Relaxed structures: Ag8Sn3

In Ag8Sn3, every Ag atom was replaced by Ni, Cu, Pd or Au. Each began in the structure of Ag8Sn3, and the atoms and the lattice relaxed within its symmetry.

Ag8Sn3 (C2/m), relaxed in HSE06:
{"group": "C2/m", "cell": {"a": 9.422, "b": 4.279, "c": 10.912, "beta": 104.0}, "sites": [["Ag", "4i", 0.0472, 0.5, 0.8183], ["Ag", "4i", 0.1352, 0.5, 0.4529], ["Ag", "4i", 0.1773, 0, 0.2721], ["Ag", "4i", 0.2235, 0.5, 0.0884], ["Sn", "2a", 0, 0, 0], ["Sn", "4i", 0.1003, 0, 0.643]]}

Ni8Sn3 (C2/m), relaxed in r2SCAN:
{"group": "C2/m", "cell": {"a": 8.024, "b": 3.753, "c": 9.803, "beta": 106.53}, "sites": [["Ni", "4i", 0.0485, 0.5, 0.8194], ["Ni", "4i", 0.1325, 0.5, 0.4515], ["Ni", "4i", 0.1737, 0, 0.2674], ["Ni", "4i", 0.2231, 0.5, 0.0853], ["Sn", "2a", 0, 0, 0], ["Sn", "4i", 0.106, 0, 0.6498]]}

Ni8Sn3 (C2/m), relaxed in HSE06:
{"group": "C2/m", "cell": {"a": 7.936, "b": 3.768, "c": 9.876, "beta": 107.15}, "sites": [["Ni", "4i", 0.0489, 0.5, 0.8195], ["Ni", "4i", 0.1319, 0.5, 0.4519], ["Ni", "4i", 0.1735, 0, 0.267], ["Ni", "4i", 0.2228, 0.5, 0.0852], ["Sn", "2a", 0, 0, 0], ["Sn", "4i", 0.1067, 0, 0.6505]]}

Cu8Sn3 (C2/m), relaxed in r2SCAN:
{"group": "C2/m", "cell": {"a": 8.501, "b": 3.8, "c": 10.089, "beta": 103.09}, "sites": [["Cu", "4i", 0.0519, 0.5, 0.8227], ["Cu", "4i", 0.1335, 0.5, 0.4498], ["Cu", "4i", 0.1688, 0, 0.2642], ["Cu", "4i", 0.2241, 0.5, 0.0898], ["Sn", "2a", 0, 0, 0], ["Sn", "4i", 0.1056, 0, 0.6473]]}

Cu8Sn3 (C2/m), relaxed in HSE06:
{"group": "C2/m", "cell": {"a": 8.59, "b": 3.847, "c": 10.182, "beta": 103.46}, "sites": [["Cu", "4i", 0.0504, 0.5, 0.8214], ["Cu", "4i", 0.1339, 0.5, 0.4499], ["Cu", "4i", 0.1702, 0, 0.2668], ["Cu", "4i", 0.2236, 0.5, 0.0882], ["Sn", "2a", 0, 0, 0], ["Sn", "4i", 0.1049, 0, 0.6472]]}

Pd8Sn3 (C2/m), relaxed in HSE06:
{"group": "C2/m", "cell": {"a": 8.497, "b": 4.084, "c": 10.807, "beta": 108.19}, "sites": [["Pd", "4i", 0.047, 0.5, 0.8194], ["Pd", "4i", 0.1298, 0.5, 0.4481], ["Pd", "4i", 0.1813, 0, 0.2712], ["Pd", "4i", 0.222, 0.5, 0.0856], ["Sn", "2a", 0, 0, 0], ["Sn", "4i", 0.102, 0, 0.6494]]}

Au8Sn3 (C2/m), relaxed in r2SCAN:
{"group": "C2/m", "cell": {"a": 9.031, "b": 3.794, "c": 12.709, "beta": 94.33}, "sites": [["Au", "4i", 0.0484, 0.5, 0.8196], ["Au", "4i", 0.1356, 0.5, 0.4552], ["Au", "4i", 0.1774, 0, 0.2702], ["Au", "4i", 0.226, 0.5, 0.0922], ["Sn", "2a", 0, 0, 0], ["Sn", "4i", 0.0978, 0, 0.6414]]}

Au8Sn3 (C2/m), relaxed in HSE06:
{"group": "C2/m", "cell": {"a": 9.262, "b": 3.772, "c": 12.355, "beta": 95.03}, "sites": [["Au", "4i", 0.0489, 0.5, 0.8211], ["Au", "4i", 0.1357, 0.5, 0.455], ["Au", "4i", 0.1758, 0, 0.2697], ["Au", "4i", 0.2272, 0.5, 0.0928], ["Sn", "2a", 0, 0, 0], ["Sn", "4i", 0.0981, 0, 0.6415]]}

Cu8Sn3 (C2/m), held on the lattice of Ag8Sn3, relaxed in PBEsol:
{"group": "C2/m", "cell": {"a": 9.29, "b": 4.161, "c": 10.816, "beta": 103.71}, "sites": [["Cu", "4i", 0.0531, 0.5, 0.8718], ["Cu", "4i", 0.168, 0.5, 0.3004], ["Cu", "4i", 0.2275, 0, 0.2126], ["Cu", "4i", 0.2449, 0.5, 0.0817], ["Sn", "2a", 0, 0, 0], ["Sn", "4i", 0.0285, 0, 0.6845]]}

Cu8Sn3 (C2/m), held on the lattice of Ag8Sn3, relaxed in r2SCAN:
{"group": "C2/m", "cell": {"a": 9.381, "b": 4.248, "c": 10.881, "beta": 103.86}, "sites": [["Cu", "4i", 0.0487, 0.5, 0.8748], ["Cu", "4i", 0.1751, 0.5, 0.2932], ["Cu", "4i", 0.2313, 0, 0.207], ["Cu", "4i", 0.2484, 0.5, 0.0788], ["Sn", "2a", 0, 0, 0], ["Sn", "4i", 0.0222, 0, 0.6919]]}

Cu8Sn3 (C2/m), held on the lattice of Ag8Sn3, relaxed in HSE06:
{"group": "C2/m", "cell": {"a": 9.416, "b": 4.28, "c": 10.92, "beta": 104.03}, "sites": [["Cu", "4i", 0.0432, 0.5, 0.8748], ["Cu", "4i", 0.1762, 0.5, 0.3052], ["Cu", "4i", 0.2361, 0, 0.2144], ["Cu", "4i", 0.2467, 0.5, 0.08], ["Sn", "2a", 0, 0, 0], ["Sn", "4i", 0.0252, 0, 0.6961]]}
